Relaxed structures: Nb3SeTe8

Shear strain was applied to Nb3SeTe8 between [100] and [010]. The strain is the decrease of the right angle between them, in hundredths of a radian. Indices refer to the conventional cell of the ordered crystal (C2/m). Only the atoms relaxed in the strained cells.

Nb3SeTe8 (C2/m), relaxed in optB88-vdW (CP2K):
{"group": "C2/m", "cell": {"a": 13.127, "b": 8.05, "c": 6.715, "beta": 90.7}, "sites": [["Nb", "2d", 0, 0.5, 0.5], ["Nb", "4g", 0, 0.298, 0], ["Se", "2c", 0, 0, 0.5], ["Te", "4i", 0.1174, 0, 0.861], ["Te", "4i", 0.1471, 0.5, 0.8292], ["Te", "8j", 0.1287, 0.2573, 0.3354]]}

Nb3SeTe8 (C2/m), +1.12% shear strain between [100] and [010], relaxed in r2SCAN+D3(BJ) (our DFT code):
{"group": "P-1", "cell": {"a": 6.543, "b": 7.547, "c": 7.623, "alpha": 62.35, "beta": 88.77, "gamma": 88.77}, "sites": [["Nb", "1f", 0.5, 0, 0.5], ["Nb", "2i", 0.0004, 0.1975, 0.3031], ["Se", "1e", 0.5, 0.5, 0], ["Te", "2i", 0.137, 0.618, 0.1139], ["Te", "2i", 0.1679, 0.1515, 0.6482], ["Te", "2i", 0.3406, 0.1159, 0.1263], ["Te", "2i", 0.3414, 0.622, 0.6209]]}

Nb3SeTe8 (C2/m), +1.12% shear strain between [100] and [010], relaxed in rVV10 (our DFT code):
{"group": "P-1", "cell": {"a": 6.638, "b": 7.634, "c": 7.71, "alpha": 63.12, "beta": 89.33, "gamma": 89.34}, "sites": [["Nb", "1f", 0.5, 0, 0.5], ["Nb", "2i", 0.0007, 0.1963, 0.3044], ["Se", "1e", 0.5, 0.5, 0], ["Te", "2i", 0.1356, 0.6191, 0.1151], ["Te", "2i", 0.1711, 0.1521, 0.6495], ["Te", "2i", 0.3368, 0.1104, 0.1281], ["Te", "2i", 0.3376, 0.6239, 0.6157]]}

Nb3SeTe8 (C2/m), +1.12% shear strain between [100] and [010], relaxed in HSE06+D3(BJ) (our DFT code):
{"group": "P-1", "cell": {"a": 6.349, "b": 7.268, "c": 7.341, "alpha": 63.11, "beta": 88.81, "gamma": 88.81}, "sites": [["Nb", "1f", 0.5, 0, 0.5], ["Nb", "2i", 0.0005, 0.1957, 0.3051], ["Se", "1e", 0.5, 0.5, 0], ["Te", "2i", 0.1376, 0.6236, 0.1192], ["Te", "2i", 0.1669, 0.1584, 0.6557], ["Te", "2i", 0.3414, 0.1102, 0.1189], ["Te", "2i", 0.3429, 0.6145, 0.6156]]}

Nb3SeTe8 (C2/m), +1.12% shear strain between [100] and [010], relaxed in optB88-vdW (CP2K):
{"group": "P-1", "cell": {"a": 6.714, "b": 7.661, "c": 7.738, "alpha": 63.03, "beta": 89.39, "gamma": 89.4}, "sites": [["Nb", "1f", 0.5, 0, 0.5], ["Nb", "2i", 0.0007, 0.2024, 0.2982], ["Se", "1e", 0.5, 0.5, 0], ["Te", "2i", 0.1389, 0.6194, 0.1153], ["Te", "2i", 0.1709, 0.1486, 0.6455], ["Te", "2i", 0.3351, 0.1114, 0.1307], ["Te", "2i", 0.3356, 0.6265, 0.6167]]}

Nb3SeTe8 (C2/m), +2.25% shear strain between [100] and [010], relaxed in r2SCAN+D3(BJ) (our DFT code):
{"group": "P-1", "cell": {"a": 6.543, "b": 7.509, "c": 7.661, "alpha": 62.34, "beta": 88.76, "gamma": 88.77}, "sites": [["Nb", "1f", 0.5, 0, 0.5], ["Nb", "2i", 0.0008, 0.1978, 0.3034], ["Se", "1e", 0.5, 0.5, 0], ["Te", "2i", 0.137, 0.6201, 0.1119], ["Te", "2i", 0.1679, 0.1532, 0.6465], ["Te", "2i", 0.3402, 0.1133, 0.1285], ["Te", "2i", 0.3418, 0.6198, 0.6234]]}

Nb3SeTe8 (C2/m), +2.25% shear strain between [100] and [010], relaxed in rVV10 (our DFT code):
{"group": "P-1", "cell": {"a": 6.638, "b": 7.595, "c": 7.749, "alpha": 63.12, "beta": 89.33, "gamma": 89.34}, "sites": [["Nb", "1f", 0.5, 0, 0.5], ["Nb", "2i", 0.0014, 0.1967, 0.3047], ["Se", "1e", 0.5, 0.5, 0], ["Te", "2i", 0.1356, 0.6211, 0.1131], ["Te", "2i", 0.171, 0.1534, 0.6481], ["Te", "2i", 0.3364, 0.1076, 0.1303], ["Te", "2i", 0.3381, 0.6217, 0.6184]]}

Nb3SeTe8 (C2/m), +2.25% shear strain between [100] and [010], relaxed in HSE06+D3(BJ) (our DFT code):
{"group": "P-1", "cell": {"a": 6.349, "b": 7.232, "c": 7.378, "alpha": 63.11, "beta": 88.81, "gamma": 88.81}, "sites": [["Nb", "1f", 0.5, 0, 0.5], ["Nb", "2i", 0.001, 0.196, 0.3054], ["Se", "1e", 0.5, 0.5, 0], ["Te", "2i", 0.1375, 0.6259, 0.1169], ["Te", "2i", 0.1669, 0.1597, 0.6543], ["Te", "2i", 0.3408, 0.1074, 0.1211], ["Te", "2i", 0.3435, 0.6123, 0.6183]]}

Nb3SeTe8 (C2/m), +2.25% shear strain between [100] and [010], relaxed in optB88-vdW (CP2K):
{"group": "P-1", "cell": {"a": 6.714, "b": 7.623, "c": 7.777, "alpha": 63.02, "beta": 89.39, "gamma": 89.4}, "sites": [["Nb", "1f", 0.5, 0, 0.5], ["Nb", "2i", 0.0015, 0.2028, 0.2984], ["Se", "1e", 0.5, 0.5, 0], ["Te", "2i", 0.1389, 0.6215, 0.1133], ["Te", "2i", 0.1709, 0.15, 0.644], ["Te", "2i", 0.3348, 0.1086, 0.1328], ["Te", "2i", 0.3359, 0.6244, 0.6194]]}

Nb3SeTe8 (C2/m), +3.38% shear strain between [100] and [010], relaxed in r2SCAN+D3(BJ) (our DFT code):
{"group": "P-1", "cell": {"a": 6.543, "b": 7.472, "c": 7.699, "alpha": 62.34, "beta": 88.76, "gamma": 88.77}, "sites": [["Nb", "1f", 0.5, 0, 0.5], ["Nb", "2i", 0.0013, 0.1981, 0.3036], ["Se", "1e", 0.5, 0.5, 0], ["Te", "2i", 0.1369, 0.6222, 0.1098], ["Te", "2i", 0.1678, 0.1548, 0.6448], ["Te", "2i", 0.3399, 0.1107, 0.1307], ["Te", "2i", 0.3422, 0.6176, 0.626]]}

Nb3SeTe8 (C2/m), +3.38% shear strain between [100] and [010], relaxed in rVV10 (our DFT code):
{"group": "P-1", "cell": {"a": 6.638, "b": 7.556, "c": 7.788, "alpha": 63.11, "beta": 89.33, "gamma": 89.34}, "sites": [["Nb", "1f", 0.5, 0, 0.5], ["Nb", "2i", 0.0022, 0.1971, 0.3051], ["Se", "1e", 0.5, 0.5, 0], ["Te", "2i", 0.1355, 0.6231, 0.1111], ["Te", "2i", 0.171, 0.1547, 0.6467], ["Te", "2i", 0.3361, 0.1049, 0.1324], ["Te", "2i", 0.3385, 0.6196, 0.621]]}

Nb3SeTe8 (C2/m), +3.38% shear strain between [100] and [010], relaxed in HSE06+D3(BJ) (our DFT code):
{"group": "P-1", "cell": {"a": 6.349, "b": 7.195, "c": 7.415, "alpha": 63.1, "beta": 88.81, "gamma": 88.81}, "sites": [["Nb", "1f", 0.5, 0, 0.5], ["Nb", "2i", 0.0016, 0.1964, 0.3057], ["Se", "1e", 0.5, 0.5, 0], ["Te", "2i", 0.1374, 0.6282, 0.1146], ["Te", "2i", 0.1668, 0.161, 0.6529], ["Te", "2i", 0.3403, 0.1047, 0.1233], ["Te", "2i", 0.3442, 0.6102, 0.621]]}

Nb3SeTe8 (C2/m), +3.38% shear strain between [100] and [010], relaxed in optB88-vdW (CP2K):
{"group": "P-1", "cell": {"a": 6.714, "b": 7.584, "c": 7.816, "alpha": 63.02, "beta": 89.39, "gamma": 89.4}, "sites": [["Nb", "1f", 0.5, 0, 0.5], ["Nb", "2i", 0.0023, 0.2031, 0.2987], ["Se", "1e", 0.5, 0.5, 0], ["Te", "2i", 0.1388, 0.6236, 0.1112], ["Te", "2i", 0.1708, 0.1515, 0.6425], ["Te", "2i", 0.3347, 0.1059, 0.1349], ["Te", "2i", 0.3361, 0.6223, 0.622]]}
